Triclinic Ca2AlCrF10 from first principles

This crystal was derived from CaCrF5 (C2/c) by replacing 50% of the Cr by Al in an ordered pattern.

Method
HSE06: hybrid DFT (VASP), gave the structure
G0W0@HSE06: many-body GW (VASP), at the HSE06 geometry
r2SCAN: meta-GGA DFT (VASP), relaxed for itself

Computing times, on virtual CPUs of a shared Intel Xeon server
Method | k-points | One run
HSE06 (VASP) | 3×3×2 | not given
r2SCAN (VASP) | 5×5×4 | not given
MS0 (VASP) | 5×5×4 | not given
G0W0@HSE06 (VASP) | 2×2×2 | not given
evGW@r2SCAN (VASP) | 2×2×2 | not given
PBEsol+DMFT (w2dynamics) | 8×6×6 | 16 min on 8 CPUs
One run is the wall time to compute the 14-atom cell from scratch, at fixed geometry with those k-points, plus any analysis of its bands, orbitals and charges, which differs between methods. Semilocal runs correct the energies, forces and stresses of HSE06 (VASP) for a coarse k-mesh, and a single run's time leaves them out. DMFT's k-points and times are for primitive cells, which can have fewer atoms, and one run covers its bands and all the iterations of its loop.

The G0W0@HSE06 gap is rough, as its basis and k-mesh aren't fully converged. The HSE06 k-mesh is coarse, which can put its gap about 0.05 eV off. The spins were started parallel, and another order may lie lower.

Properties
Property | Method and value
Band gap (eV) | HSE06 gives 5.46, G0W0@HSE06 gives 8.48, r2SCAN gives 3.05
Formation energy (eV/atom) | HSE06 gives −3.701, r2SCAN gives −3.810
Spin moment per atom (μB) | HSE06 gives 0.21, r2SCAN gives 0.21
Volume per atom (Å³) | HSE06 gives 13.79, r2SCAN gives 13.57

In HSE06 the conduction edge is mainly Cr d. evGW@r2SCAN tends to overestimate gaps. The self-consistent evGW@r2SCAN in the program VASP gives a band gap of 9.92 eV. Dynamical mean-field theory (PBEsol+DMFT in w2dynamics; U = 5.7 eV and J = 0.7 eV on Cr d; a static U of 12 eV on F p) describes the paramagnet at 600 K. Such results depend on U and J. The paramagnet is an insulator, but the Monte Carlo doesn't settle the size of its gap. It has unscreened d moments of up to 2.9 μB.

Stability
At 0 K, the machine-learned potential SevenNet-0+D3(BJ) finds no imaginary vibration in a supercell of 56 atoms.

Structure
The crystal is triclinic (P-1). Its primitive cell in extended XYZ format, in Å:
14
Lattice="4.4263 -3.201 0.0355 4.445 3.2268 0.0239 -3.1909 -0.0216 6.75" pbc="T T T"
F 3.68 -2.797 1.7
F 2.001 2.801 5.109
F 1.406 -1.421 6.576
F 4.274 1.425 0.233
F 2.631 -1.32 3.561
F 3.049 1.324 3.248
F 0.063 0.14 4.234
F 5.617 -0.136 2.575
F 4.079 0.097 6.081
F 1.602 -0.093 0.728
Ca 3.602 -0.262 1.675
Ca 2.079 0.266 5.134
Al 0 0 0
Cr -1.595 -0.011 3.375